Relaxed structures: BiSbV2O8

Biaxial strain was applied to BiSbV2O8 in the (100) plane. Positive strain is tensile. Indices refer to the conventional cell of the ordered crystal (P2). The atoms and the rest of the lattice relaxed, so that the only stress is the imposed one.

BiSbV2O8 (P2), relaxed in PBEsol (our DFT code):
{"group": "P2", "cell": {"a": 5.239, "b": 5.626, "c": 6.46, "beta": 99.14}, "sites": [["Bi", "1d", 0.5, 0.4811, 0.5], ["O", "2e", 0.1428, 0.0828, 0.702], ["O", "2e", 0.2171, 0.7425, 0.3858], ["O", "2e", 0.2781, 0.2415, 0.1188], ["O", "2e", 0.3528, 0.5786, 0.8052], ["Sb", "1a", 0, 0.008, 0], ["V", "1b", 0, 0.9092, 0.5], ["V", "1c", 0.5, 0.4067, 0]]}

BiSbV2O8 (P2), relaxed in BEEF-vdW (VASP):
{"group": "P2", "cell": {"a": 5.382, "b": 5.923, "c": 6.725, "beta": 97.61}, "sites": [["Bi", "1d", 0.5, 0.4995, 0.5], ["O", "2e", 0.1281, 0.0759, 0.6977], ["O", "2e", 0.2217, 0.7455, 0.3985], ["O", "2e", 0.2726, 0.2405, 0.1044], ["O", "2e", 0.3664, 0.5688, 0.8097], ["Sb", "1a", 0, 0.0197, 0], ["V", "1b", 0, 0.9111, 0.5], ["V", "1c", 0.5, 0.4041, 0]]}

BiSbV2O8 (P2), relaxed in LDA (SIESTA):
{"group": "P2", "cell": {"a": 5.13, "b": 5.258, "c": 6.304, "beta": 98.93}, "sites": [["Bi", "1d", 0.5, 0.4437, 0.5], ["O", "2e", 0.1618, 0.098, 0.699], ["O", "2e", 0.2097, 0.7379, 0.3665], ["O", "2e", 0.2851, 0.2398, 0.1348], ["O", "2e", 0.3378, 0.5983, 0.8056], ["Sb", "1a", 0, 0.98, 0], ["V", "1b", 0, 0.9094, 0.5], ["V", "1c", 0.5, 0.4149, 0]]}

BiSbV2O8 (P2), +1.5% biaxial strain in the (100) plane, relaxed in r2SCAN (our DFT code):
{"group": "P2", "cell": {"a": 5.278, "b": 5.718, "c": 6.661, "beta": 97.97}, "sites": [["Bi", "1d", 0.5, 0.488, 0.5], ["O", "2e", 0.1265, 0.08, 0.6998], ["O", "2e", 0.2234, 0.7426, 0.4003], ["O", "2e", 0.2717, 0.2401, 0.1033], ["O", "2e", 0.3687, 0.5751, 0.8068], ["Sb", "1a", 0, 0.0124, 0], ["V", "1b", 0, 0.9118, 0.5], ["V", "1c", 0.5, 0.4082, 0]]}

BiSbV2O8 (P2), +1.5% biaxial strain in the (100) plane, relaxed in PBEsol (our DFT code):
{"group": "P2", "cell": {"a": 5.251, "b": 5.709, "c": 6.556, "beta": 98.63}, "sites": [["Bi", "1d", 0.5, 0.4872, 0.5], ["O", "2e", 0.1362, 0.0801, 0.701], ["O", "2e", 0.2195, 0.7434, 0.3917], ["O", "2e", 0.2758, 0.2413, 0.1124], ["O", "2e", 0.359, 0.5753, 0.806], ["Sb", "1a", 0, 0.0116, 0], ["V", "1b", 0, 0.9104, 0.5], ["V", "1c", 0.5, 0.4066, 0]]}

BiSbV2O8 (P2), +1.5% biaxial strain in the (100) plane, relaxed in BEEF-vdW (VASP):
{"group": "P2", "cell": {"a": 5.399, "b": 6.012, "c": 6.827, "beta": 97.14}, "sites": [["Bi", "1d", 0.5, 0.505, 0.5], ["O", "2e", 0.1209, 0.0735, 0.6967], ["O", "2e", 0.2241, 0.747, 0.4044], ["O", "2e", 0.2703, 0.2404, 0.0978], ["O", "2e", 0.3735, 0.5654, 0.8104], ["Sb", "1a", 0, 0.0224, 0], ["V", "1b", 0, 0.9122, 0.5], ["V", "1c", 0.5, 0.4038, 0]]}

BiSbV2O8 (P2), +1.5% biaxial strain in the (100) plane, relaxed in LDA (SIESTA):
{"group": "P2", "cell": {"a": 5.106, "b": 5.333, "c": 6.399, "beta": 99.12}, "sites": [["Bi", "1d", 0.5, 0.4491, 0.5], ["O", "2e", 0.1586, 0.0948, 0.6993], ["O", "2e", 0.2119, 0.739, 0.3714], ["O", "2e", 0.2833, 0.2409, 0.1312], ["O", "2e", 0.3405, 0.5942, 0.8056], ["Sb", "1a", 0, 0.9845, 0], ["V", "1b", 0, 0.9102, 0.5], ["V", "1c", 0.5, 0.4145, 0]]}

BiSbV2O8 (P2), +3% biaxial strain in the (100) plane, relaxed in r2SCAN (our DFT code):
{"group": "P2", "cell": {"a": 5.298, "b": 5.803, "c": 6.76, "beta": 97.51}, "sites": [["Bi", "1d", 0.5, 0.4937, 0.5], ["O", "2e", 0.1189, 0.0776, 0.6989], ["O", "2e", 0.2258, 0.7442, 0.4065], ["O", "2e", 0.2695, 0.2399, 0.0966], ["O", "2e", 0.3761, 0.5716, 0.8076], ["Sb", "1a", 0, 0.0152, 0], ["V", "1b", 0, 0.913, 0.5], ["V", "1c", 0.5, 0.4077, 0]]}

BiSbV2O8 (P2), +3% biaxial strain in the (100) plane, relaxed in PBEsol (our DFT code):
{"group": "P2", "cell": {"a": 5.274, "b": 5.794, "c": 6.654, "beta": 98.04}, "sites": [["Bi", "1d", 0.5, 0.4934, 0.5], ["O", "2e", 0.1285, 0.0775, 0.6999], ["O", "2e", 0.222, 0.7446, 0.3981], ["O", "2e", 0.2735, 0.2409, 0.1054], ["O", "2e", 0.3664, 0.572, 0.8069], ["Sb", "1a", 0, 0.0149, 0], ["V", "1b", 0, 0.9115, 0.5], ["V", "1c", 0.5, 0.4064, 0]]}

BiSbV2O8 (P2), +3% biaxial strain in the (100) plane, relaxed in BEEF-vdW (VASP):
{"group": "P2", "cell": {"a": 5.422, "b": 6.101, "c": 6.929, "beta": 96.64}, "sites": [["Bi", "1d", 0.5, 0.5102, 0.5], ["O", "2e", 0.113, 0.0712, 0.6958], ["O", "2e", 0.2265, 0.7486, 0.4107], ["O", "2e", 0.2679, 0.2402, 0.0908], ["O", "2e", 0.3816, 0.5621, 0.8111], ["Sb", "1a", 0, 0.0251, 0], ["V", "1b", 0, 0.9133, 0.5], ["V", "1c", 0.5, 0.4033, 0]]}

BiSbV2O8 (P2), +3% biaxial strain in the (100) plane, relaxed in LDA (SIESTA):
{"group": "P2", "cell": {"a": 5.091, "b": 5.411, "c": 6.493, "beta": 99.12}, "sites": [["Bi", "1d", 0.5, 0.4553, 0.5], ["O", "2e", 0.1546, 0.0915, 0.6992], ["O", "2e", 0.2138, 0.7397, 0.3762], ["O", "2e", 0.2816, 0.2416, 0.127], ["O", "2e", 0.3439, 0.5903, 0.8056], ["Sb", "1a", 0, 0.9893, 0], ["V", "1b", 0, 0.9111, 0.5], ["V", "1c", 0.5, 0.4144, 0]]}

BiSbV2O8 (P2), +4.5% biaxial strain in the (100) plane, relaxed in r2SCAN (our DFT code) (doubtful: two programs disagree under PBEsol):
{"group": "P2", "cell": {"a": 5.329, "b": 5.887, "c": 6.86, "beta": 97.01}, "sites": [["Bi", "1d", 0.5, 0.4994, 0.5], ["O", "2e", 0.1104, 0.0752, 0.6979], ["O", "2e", 0.2282, 0.7459, 0.4133], ["O", "2e", 0.2672, 0.2396, 0.0893], ["O", "2e", 0.3845, 0.5681, 0.8085], ["Sb", "1a", 0, 0.0179, 0], ["V", "1b", 0, 0.9142, 0.5], ["V", "1c", 0.5, 0.4069, 0]]}

BiSbV2O8 (P2), +4.5% biaxial strain in the (100) plane, relaxed in PBEsol (our DFT code) (doubtful: two programs disagree under PBEsol):
{"group": "P2", "cell": {"a": 5.309, "b": 5.878, "c": 6.751, "beta": 97.42}, "sites": [["Bi", "1d", 0.5, 0.4994, 0.5], ["O", "2e", 0.1199, 0.075, 0.6989], ["O", "2e", 0.2246, 0.746, 0.405], ["O", "2e", 0.2709, 0.2406, 0.0979], ["O", "2e", 0.3748, 0.5685, 0.8078], ["Sb", "1a", 0, 0.0181, 0], ["V", "1b", 0, 0.9126, 0.5], ["V", "1c", 0.5, 0.4057, 0]]}

BiSbV2O8 (P2), +4.5% biaxial strain in the (100) plane, relaxed in BEEF-vdW (VASP):
{"group": "P2", "cell": {"a": 5.45, "b": 6.19, "c": 7.032, "beta": 96.14}, "sites": [["Bi", "1d", 0.5, 0.5156, 0.5], ["O", "2e", 0.1046, 0.0691, 0.6948], ["O", "2e", 0.2289, 0.7505, 0.4172], ["O", "2e", 0.2657, 0.24, 0.0837], ["O", "2e", 0.3902, 0.5584, 0.8118], ["Sb", "1a", 0, 0.0276, 0], ["V", "1b", 0, 0.9144, 0.5], ["V", "1c", 0.5, 0.4024, 0]]}

BiSbV2O8 (P2), +4.5% biaxial strain in the (100) plane, relaxed in LDA (SIESTA):
{"group": "P2", "cell": {"a": 5.085, "b": 5.49, "c": 6.587, "beta": 98.98}, "sites": [["Bi", "1d", 0.5, 0.4615, 0.5], ["O", "2e", 0.1498, 0.0884, 0.6989], ["O", "2e", 0.2156, 0.7404, 0.3811], ["O", "2e", 0.2801, 0.2418, 0.1224], ["O", "2e", 0.3481, 0.5865, 0.8059], ["Sb", "1a", 0, 0.9937, 0], ["V", "1b", 0, 0.9122, 0.5], ["V", "1c", 0.5, 0.4143, 0]]}

BiSbV2O8 (P2), +4.5% biaxial strain in the (100) plane, other dimensions held, relaxed in r2SCAN (our DFT code):
{"group": "P2", "cell": {"a": 5.273, "b": 5.887, "c": 6.858, "beta": 98.76}, "sites": [["Bi", "1d", 0.5, 0.4975, 0.5], ["O", "2e", 0.1154, 0.0753, 0.6997], ["O", "2e", 0.2264, 0.7464, 0.4107], ["O", "2e", 0.2693, 0.2406, 0.093], ["O", "2e", 0.3789, 0.5679, 0.8067], ["Sb", "1a", 0, 0.0169, 0], ["V", "1b", 0, 0.9141, 0.5], ["V", "1c", 0.5, 0.407, 0]]}

BiSbV2O8 (P2), +4.5% biaxial strain in the (100) plane, other dimensions held, relaxed in PBEsol (our DFT code):
{"group": "P2", "cell": {"a": 5.245, "b": 5.878, "c": 6.75, "beta": 99.54}, "sites": [["Bi", "1d", 0.5, 0.497, 0.5], ["O", "2e", 0.1253, 0.075, 0.7015], ["O", "2e", 0.2227, 0.7471, 0.4024], ["O", "2e", 0.2732, 0.2421, 0.1019], ["O", "2e", 0.3687, 0.568, 0.8052], ["Sb", "1a", 0, 0.0166, 0], ["V", "1b", 0, 0.9124, 0.5], ["V", "1c", 0.5, 0.4055, 0]]}

BiSbV2O8 (P2), +4.5% biaxial strain in the (100) plane, other dimensions held, relaxed in BEEF-vdW (VASP):
{"group": "P2", "cell": {"a": 5.387, "b": 6.19, "c": 7.028, "beta": 98.03}, "sites": [["Bi", "1d", 0.5, 0.5133, 0.5], ["O", "2e", 0.1102, 0.069, 0.6965], ["O", "2e", 0.227, 0.7506, 0.4145], ["O", "2e", 0.2679, 0.2412, 0.0875], ["O", "2e", 0.384, 0.5586, 0.8099], ["Sb", "1a", 0, 0.0267, 0], ["V", "1b", 0, 0.9142, 0.5], ["V", "1c", 0.5, 0.403, 0]]}

BiSbV2O8 (P2), +4.5% biaxial strain in the (100) plane, other dimensions held, relaxed in LDA (SIESTA):
{"group": "P2", "cell": {"a": 5.136, "b": 5.49, "c": 6.588, "beta": 99.26}, "sites": [["Bi", "1d", 0.5, 0.4636, 0.5], ["O", "2e", 0.1473, 0.0881, 0.6996], ["O", "2e", 0.2149, 0.7406, 0.3823], ["O", "2e", 0.2807, 0.2417, 0.1215], ["O", "2e", 0.3504, 0.5858, 0.8055], ["Sb", "1a", 0, 0.9952, 0], ["V", "1b", 0, 0.9117, 0.5], ["V", "1c", 0.5, 0.4129, 0]]}
